Relaxed structures: KNa2LaI6

In KNa2LaI6, every K atom was replaced by Rb, Ag or Cs. Each began in the structure of KNa2LaI6, and the atoms and the lattice relaxed within its symmetry.

KNa2LaI6 (R3), relaxed in WC (SIESTA):
{"group": "R3", "cell": {"a": 8.172, "c": 21.76}, "sites": [["I", "9b", 0.013, 0.6089, 0.0589], ["I", "9b", 0.0227, 0.3427, 0.5615], ["K", "3a", 0, 0, 0.0108], ["La", "3a", 0, 0, 0.4864], ["Na", "3a", 0, 0, 0.2917], ["Na", "3a", 0, 0, 0.8084]]}

RbNa2LaI6 (R3), relaxed in PBEsol (our DFT code):
{"group": "R3", "cell": {"a": 8.175, "c": 22.275}, "sites": [["I", "9b", 0.0031, 0.3426, 0.7749], ["I", "9b", 0.0798, 0.7356, 0.2723], ["La", "3a", 0, 0, 0.5142], ["Na", "3a", 0, 0, 0.1892], ["Na", "3a", 0, 0, 0.7044], ["Rb", "3a", 0, 0, 0.992]]}

RbNa2LaI6 (R3), relaxed in WC (SIESTA):
{"group": "R3", "cell": {"a": 8.2, "c": 22.048}, "sites": [["I", "9b", 0.0089, 0.5868, 0.0583], ["I", "9b", 0.0177, 0.3396, 0.5598], ["La", "3a", 0, 0, 0.4852], ["Na", "3a", 0, 0, 0.2918], ["Na", "3a", 0, 0, 0.811], ["Rb", "3a", 0, 0, 0.0162]]}

AgNa2LaI6 (R3), relaxed in PBEsol (our DFT code):
{"group": "R3", "cell": {"a": 7.829, "c": 21.206}, "sites": [["Ag", "3a", 0, 0, 0.9917], ["I", "9b", 0.027, 0.689, 0.0617], ["I", "9b", 0.0393, 0.3524, 0.5672], ["La", "3a", 0, 0, 0.4867], ["Na", "3a", 0, 0, 0.2952], ["Na", "3a", 0, 0, 0.7982]]}

AgNa2LaI6 (R3), relaxed in WC (SIESTA):
{"group": "R3", "cell": {"a": 7.899, "c": 21.042}, "sites": [["Ag", "3a", 0, 0, 0.0068], ["I", "9b", 0.008, 0.6461, 0.2719], ["I", "9b", 0.0208, 0.3123, 0.0991], ["La", "3a", 0, 0, 0.512], ["Na", "3a", 0, 0, 0.203], ["Na", "3a", 0, 0, 0.7068]]}

CsNa2LaI6 (R3), relaxed in PBEsol (our DFT code):
{"group": "R3", "cell": {"a": 8.209, "c": 22.502}, "sites": [["Cs", "3a", 0, 0, 0.0174], ["I", "9b", 0.0055, 0.3334, 0.5568], ["I", "9b", 0.0068, 0.568, 0.0595], ["La", "3a", 0, 0, 0.4845], ["Na", "3a", 0, 0, 0.2943], ["Na", "3a", 0, 0, 0.8133]]}

CsNa2LaI6 (R3), relaxed in WC (SIESTA):
{"group": "R3", "cell": {"a": 8.206, "c": 22.385}, "sites": [["Cs", "3a", 0, 0, 0.9757], ["I", "9b", 0.0034, 0.3459, 0.7755], ["I", "9b", 0.1125, 0.7742, 0.276], ["La", "3a", 0, 0, 0.5162], ["Na", "3a", 0, 0, 0.1867], ["Na", "3a", 0, 0, 0.7082]]}

AgNa2LaI6 (R3), held on the lattice of KNa2LaI6, relaxed in r2SCAN (our DFT code):
{"group": "R3", "cell": {"a": 8.198, "c": 22.49}, "sites": [["Ag", "3a", 0, 0, 0.9354], ["I", "9b", 0.0053, 0.6933, 0.6104], ["I", "9b", 0.0055, 0.3458, 0.7821], ["La", "3a", 0, 0, 0.5175], ["Na", "3a", 0, 0, 0.1978], ["Na", "3a", 0, 0, 0.7134]]}

AgNa2LaI6 (R3), held on the lattice of KNa2LaI6, relaxed in PBEsol (our DFT code):
{"group": "R3", "cell": {"a": 8.121, "c": 22.093}, "sites": [["Ag", "3a", 0, 0, 0.0631], ["I", "9b", 0.0187, 0.3408, 0.5524], ["I", "9b", 0.032, 0.679, 0.0564], ["La", "3a", 0, 0, 0.4834], ["Na", "3a", 0, 0, 0.2852], ["Na", "3a", 0, 0, 0.8004]]}

AgNa2LaI6 (R3), held on the lattice of KNa2LaI6, relaxed in WC (SIESTA):
{"group": "R3", "cell": {"a": 8.171, "c": 21.764}, "sites": [["Ag", "3a", 0, 0, 0.9318], ["I", "9b", 0.0108, 0.3199, 0.114], ["I", "9b", 0.0113, 0.7009, 0.611], ["La", "3a", 0, 0, 0.5145], ["Na", "3a", 0, 0, 0.204], ["Na", "3a", 0, 0, 0.7163]]}
